Relaxed structures: TaW3S4Se4

One point defect at a time was put into TaW3S4Se4: Ta-on-W antisite (next to 6 Se); W vacancy (next to 6 S); O interstitial. The perfect cell has 36 atoms. Its lattice was held, and the atoms relaxed.

TaW3S4Se4 (P3m1), relaxed in PBE+D3(BJ) (VASP):
{"group": "P3m1", "cell": {"a": 3.252, "c": 24.845}, "sites": [["S", "1b", "1/3", "2/3", 0.3108], ["S", "1b", "1/3", "2/3", 0.4349], ["S", "1b", "1/3", "2/3", 0.9453], ["S", "1c", "2/3", "1/3", 0.0609], ["Se", "1b", "1/3", "2/3", 0.8116], ["Se", "1c", "2/3", "1/3", 0.191], ["Se", "1c", "2/3", "1/3", 0.5543], ["Se", "1c", "2/3", "1/3", 0.6909], ["Ta", "1c", "2/3", "1/3", 0.8825], ["W", "1b", "1/3", "2/3", 0.1223], ["W", "1b", "1/3", "2/3", 0.6226], ["W", "1c", "2/3", "1/3", 0.3729]]}

A neutral Ta-on-W antisite (next to 6 Se) in TaW3S4Se4 (P3m1), 36-atom cell, relaxed in PBE+D3(BJ) (VASP):
{"group": "P31m", "cell": {"a": 5.632, "c": 24.845}, "sites": [["S", "1a", 0, 0, 0.311], ["S", "1a", 0, 0, 0.4351], ["S", "1a", 0, 0, 0.9452], ["S", "2b", "1/3", "2/3", 0.311], ["S", "2b", "1/3", "2/3", 0.435], ["S", "2b", "1/3", "2/3", 0.9453], ["S", "3c", 0, 0.3333, 0.0609], ["Se", "1a", 0, 0, 0.8114], ["Se", "2b", "1/3", "2/3", 0.8115], ["Se", "3c", 0, 0.3333, 0.191], ["Se", "3c", 0, 0.3379, 0.6914], ["Se", "3c", 0, 0.338, 0.5536], ["Ta", "1a", 0, 0, 0.6225], ["Ta", "3c", 0, 0.3333, 0.8824], ["W", "1a", 0, 0, 0.1223], ["W", "2b", "1/3", "2/3", 0.1223], ["W", "2b", "1/3", "2/3", 0.6225], ["W", "3c", 0, 0.3333, 0.373]]}

A neutral W vacancy (next to 6 S) in TaW3S4Se4 (P3m1), 36-atom cell, relaxed in PBE+D3(BJ) (VASP):
35
Lattice="4.8777 2.8161 0 0 -5.6323 0 0 0 -24.8448" pbc="T T T"
S 1.613 -4.691 -23.476
S 3.238 -1.875 -23.476
S 4.864 0.942 -23.476
Ta 3.238 -3.752 -21.916
Ta 1.612 -0.936 -21.916
Ta 4.864 -0.936 -21.916
Se 1.612 -4.691 -20.152
Se 3.238 -1.874 -20.152
Se 4.864 0.942 -20.152
Se 3.238 -3.752 -17.138
Se 1.612 -0.936 -17.137
Se 4.864 -0.936 -17.138
W 1.613 -4.69 -15.439
W 3.239 -1.875 -15.439
W 4.863 0.941 -15.439
Se 3.238 -3.752 -13.74
Se 1.612 -0.936 -13.746
Se 4.864 -0.936 -13.737
S 3.134 -1.86 -10.756
S 0.051 -1.791 -10.756
S 1.652 0.844 -10.756
W 3.238 -3.752 -9.553
W 1.612 -0.936 -8.955
S 3.201 -1.971 -7.751
S 1.714 0.957 -7.751
S 4.8 1.022 -7.751
Se 3.238 -3.752 -4.754
Se 1.612 -0.936 -4.76
Se 4.864 -0.936 -4.762
W 1.612 -4.691 -3.048
W 3.238 -1.874 -3.048
W 4.865 0.942 -3.048
S 3.238 -3.752 -1.524
S 1.612 -0.936 -1.524
S 4.864 -0.936 -1.525

A neutral O interstitial in TaW3S4Se4 (P3m1), 36-atom cell, relaxed in PBE+D3(BJ) (VASP):
37
Lattice="4.8777 2.8161 0 0 -5.6323 0 0 0 -24.8448" pbc="T T T"
S 2.939 -1.682 -23.885
S 1.308 -4.498 -23.76
S 4.563 1.14 -23.76
Ta 2.924 -3.514 -22.235
Ta 1.344 -0.761 -22.238
Ta 4.518 -0.752 -22.235
O 2.94 -1.682 -21.173
Se 1.286 -4.461 -20.455
Se 4.52 1.14 -20.455
Se 2.567 -1.467 -19.075
Se 0.338 -3.946 -16.97
Se 3.599 1.703 -16.97
Se 1.989 -1.133 -16.785
W 0.275 -2.109 -15.23
W 3.676 -2.107 -15.209
W 1.978 0.839 -15.23
Se 1.967 -1.12 -13.599
Se 0.354 -3.934 -13.501
Se 3.597 1.684 -13.501
S 0.189 -1.969 -10.754
S 3.436 -1.968 -10.757
S 1.813 0.844 -10.754
W 0.181 -3.845 -9.222
W 1.808 -1.029 -9.219
W 3.434 1.788 -9.222
S 0.177 -1.965 -7.687
S 3.43 -1.965 -7.687
S 1.804 0.852 -7.687
Se 3.186 -3.7 -4.9
Se 1.561 -0.886 -4.9
Se 4.811 -0.886 -4.9
W 1.556 -4.637 -3.203
W 3.182 -1.822 -3.2
W 4.807 0.994 -3.203
S 3.179 -3.7 -1.682
S 1.548 -0.878 -1.687
S 4.807 -0.88 -1.682
